Tetragonal SrAg2SiSe4 from first principles

SrAg2SiSe4 was derived from BaAg2SiSe4 (I-42m) by replacing Ba by Sr.

How was it computed?
Structure relaxed by r2SCAN in our DFT code. Relaxed separately: the hybrid HSE06 (our DFT code), PBEsol (our DFT code) and the machine-learned potential SevenNet-0.

Computing times, on virtual CPUs of a shared AMD EPYC server
Method | k-points | One run
r2SCAN (our DFT code) | 8×8×8 | 1.9 min on 1 CPU
r2SCAN (VASP) | 8×8×8 | not given
PBEsol (our DFT code) | 8×8×8 | 78 s on 1 CPU
r2SCAN+rVV10 (our DFT code) | 8×8×8 | 2.1 min on 1 CPU
TASK (VASP) | 8×8×8 | not given
N12-SX (VASP) | 4×4×4 | not given
HSE06 (our DFT code) | 8×8×8 | 1.7 min on 16 CPUs
SevenNet-0 | n/a | under 1 s on 1 CPU
One run is the wall time to compute the 8-atom cell from scratch, at fixed geometry with those k-points, plus any analysis of its bands, orbitals and charges, which differs between methods.

A machine-learned potential finds that this structure, once disturbed, distorts and gains at least 7 meV per atom. The density of states is a broadened average over interpolated bands, and can be 20% or more from the value at the Fermi level itself.

Where are the atoms?
data_SrAg2SiSe4
_symmetry_space_group_name_H-M 'I-42m'
_symmetry_Int_Tables_number 121
_cell_length_a 7.12
_cell_length_b 7.12
_cell_length_c 7.926
_cell_angle_alpha 90
_cell_angle_beta 90
_cell_angle_gamma 90
loop_
_atom_site_label
_atom_site_fract_x
_atom_site_fract_y
_atom_site_fract_z
Si1 0 0 0.5
Se1 0.1875 0.1875 0.3392
Ag1 0 0.5 0.25
Sr1 0 0 0

What does the calculation predict?
Property | r2SCAN | HSE06 | PBEsol | SevenNet-0
Band gap (eV) | 0.47 | 0.95 | 0.00 | n/a
Formation energy (eV/atom) | −0.870 | −0.867 | −0.717 | −0.760
Volume per atom (Å³) | 25.11 | 25.35 | 24.16 | 25.85
Density of states at E_F (states/eV per atom) | n/a | n/a | 0.01 | n/a
Highest phonon at Γ (cm⁻¹) | n/a | n/a | 403 | 366

In r2SCAN the gap is indirect; the valence edge is mainly Se p and Ag d; the conduction edge is mainly Ag s and Se s.

What is known of its stability?
At 0 K, PBEsol finds it unstable, with imaginary vibration at the zone centre (down to 32i cm⁻¹).